Relaxed structures: HfTi2Fe3Co3Ga3

In HfTi2Fe3Co3Ga3, every Co atom was replaced by Rh or Ir. Each began in the structure of HfTi2Fe3Co3Ga3, and the atoms and the lattice relaxed within its symmetry.

HfTi2Fe3Co3Ga3 (Imm2), relaxed in r2SCAN:
{"group": "Imm2", "cell": {"a": 4.118, "b": 12.358, "c": 5.832}, "sites": [["Co", "2b", 0, 0.5, 0.7594], ["Co", "4d", 0, 0.1694, 0.7456], ["Fe", "2b", 0, 0.5, 0.2388], ["Fe", "4d", 0, 0.1699, 0.2552], ["Ga", "2a", 0, 0, 0.4997], ["Ga", "4d", 0, 0.3331, 0.5002], ["Hf", "2a", 0, 0, 0.9999], ["Ti", "4d", 0, 0.3324, 0.0001]]}

HfTi2Fe3Co3Ga3 (Imm2), relaxed in PBEsol:
{"group": "Imm2", "cell": {"a": 4.101, "b": 12.303, "c": 5.807}, "sites": [["Co", "2b", 0, 0.5, 0.7596], ["Co", "4d", 0, 0.1695, 0.7454], ["Fe", "2b", 0, 0.5, 0.2383], ["Fe", "4d", 0, 0.17, 0.2555], ["Ga", "2a", 0, 0, 0.4997], ["Ga", "4d", 0, 0.3333, 0.5002], ["Hf", "2a", 0, 0, 0.9998], ["Ti", "4d", 0, 0.3323, 0.0002]]}

HfTi2Fe3Co3Ga3 (Imm2), relaxed in HSE06:
{"group": "Imm2", "cell": {"a": 4.114, "b": 12.343, "c": 5.825}, "sites": [["Co", "2b", 0, 0.5, 0.7595], ["Co", "4d", 0, 0.1694, 0.7456], ["Fe", "2b", 0, 0.5, 0.239], ["Fe", "4d", 0, 0.1698, 0.2551], ["Ga", "2a", 0, 0, 0.4997], ["Ga", "4d", 0, 0.3328, 0.5002], ["Hf", "2a", 0, 0, 0], ["Ti", "4d", 0, 0.3325, 0]]}

HfTi2Fe3Rh3Ga3 (Imm2), relaxed in PBEsol:
{"group": "Imm2", "cell": {"a": 4.216, "b": 12.643, "c": 5.968}, "sites": [["Fe", "2b", 0, 0.5, 0.2394], ["Fe", "4d", 0, 0.1698, 0.2551], ["Ga", "2a", 0, 0, 0.5016], ["Ga", "4d", 0, 0.3339, 0.499], ["Hf", "2a", 0, 0, 0.9996], ["Rh", "2b", 0, 0.5, 0.7594], ["Rh", "4d", 0, 0.1696, 0.7455], ["Ti", "4d", 0, 0.3321, 0.0004]]}

HfTi2Fe3Rh3Ga3 (Imm2), relaxed in HSE06:
{"group": "Imm2", "cell": {"a": 4.235, "b": 12.702, "c": 5.995}, "sites": [["Fe", "2b", 0, 0.5, 0.2401], ["Fe", "4d", 0, 0.1695, 0.2547], ["Ga", "2a", 0, 0, 0.5013], ["Ga", "4d", 0, 0.3335, 0.4992], ["Hf", "2a", 0, 0, 0.9998], ["Rh", "2b", 0, 0.5, 0.7596], ["Rh", "4d", 0, 0.1696, 0.7455], ["Ti", "4d", 0, 0.3323, 0.0002]]}

HfTi2Fe3Ir3Ga3 (Imm2), relaxed in PBEsol:
{"group": "Imm2", "cell": {"a": 4.237, "b": 12.705, "c": 5.999}, "sites": [["Fe", "2a", 0, 0, 0.7606], ["Fe", "4d", 0, 0.3302, 0.7448], ["Ga", "2b", 0, 0.5, 0.4976], ["Ga", "4d", 0, 0.1654, 0.5015], ["Hf", "2b", 0, 0.5, 0.0004], ["Ir", "2a", 0, 0, 0.2392], ["Ir", "4d", 0, 0.33, 0.2552], ["Ti", "4d", 0, 0.168, 0.9996]]}

HfTi2Fe3Ir3Ga3 (Imm2), relaxed in HSE06:
{"group": "Imm2", "cell": {"a": 4.257, "b": 12.767, "c": 6.027}, "sites": [["Fe", "2a", 0, 0, 0.7595], ["Fe", "4d", 0, 0.3306, 0.7454], ["Ga", "2b", 0, 0.5, 0.4981], ["Ga", "4d", 0, 0.166, 0.5012], ["Hf", "2b", 0, 0.5, 0.0001], ["Ir", "2a", 0, 0, 0.2392], ["Ir", "4d", 0, 0.3301, 0.2551], ["Ti", "4d", 0, 0.1677, 0.9999]]}

HfTi2Fe3Rh3Ga3 (Imm2), held on the lattice of HfTi2Fe3Co3Ga3, relaxed in r2SCAN:
{"group": "Imm2", "cell": {"a": 4.118, "b": 12.358, "c": 5.832}, "sites": [["Fe", "2b", 0, 0.5, 0.2401], ["Fe", "4d", 0, 0.1695, 0.2547], ["Ga", "2a", 0, 0, 0.5017], ["Ga", "4d", 0, 0.3341, 0.499], ["Hf", "2a", 0, 0, 0.9996], ["Rh", "2b", 0, 0.5, 0.7596], ["Rh", "4d", 0, 0.1696, 0.7454], ["Ti", "4d", 0, 0.3322, 0.0003]]}

HfTi2Fe3Rh3Ga3 (Imm2), held on the lattice of HfTi2Fe3Co3Ga3, relaxed in PBEsol:
{"group": "Imm2", "cell": {"a": 4.101, "b": 12.303, "c": 5.807}, "sites": [["Fe", "2b", 0, 0.5, 0.2398], ["Fe", "4d", 0, 0.1696, 0.2549], ["Ga", "2a", 0, 0, 0.5018], ["Ga", "4d", 0, 0.3343, 0.4989], ["Hf", "2a", 0, 0, 0.9996], ["Rh", "2b", 0, 0.5, 0.7599], ["Rh", "4d", 0, 0.1697, 0.7452], ["Ti", "4d", 0, 0.3321, 0.0004]]}

HfTi2Fe3Rh3Ga3 (Imm2), held on the lattice of HfTi2Fe3Co3Ga3, relaxed in HSE06:
{"group": "Imm2", "cell": {"a": 4.114, "b": 12.343, "c": 5.825}, "sites": [["Fe", "2a", 0, 0, 0.7597], ["Fe", "4d", 0, 0.3306, 0.7454], ["Ga", "2b", 0, 0.5, 0.4985], ["Ga", "4d", 0, 0.1661, 0.5009], ["Hf", "2b", 0, 0.5, 0.0003], ["Rh", "2a", 0, 0, 0.2401], ["Rh", "4d", 0, 0.3303, 0.2547], ["Ti", "4d", 0, 0.1677, 0.9998]]}
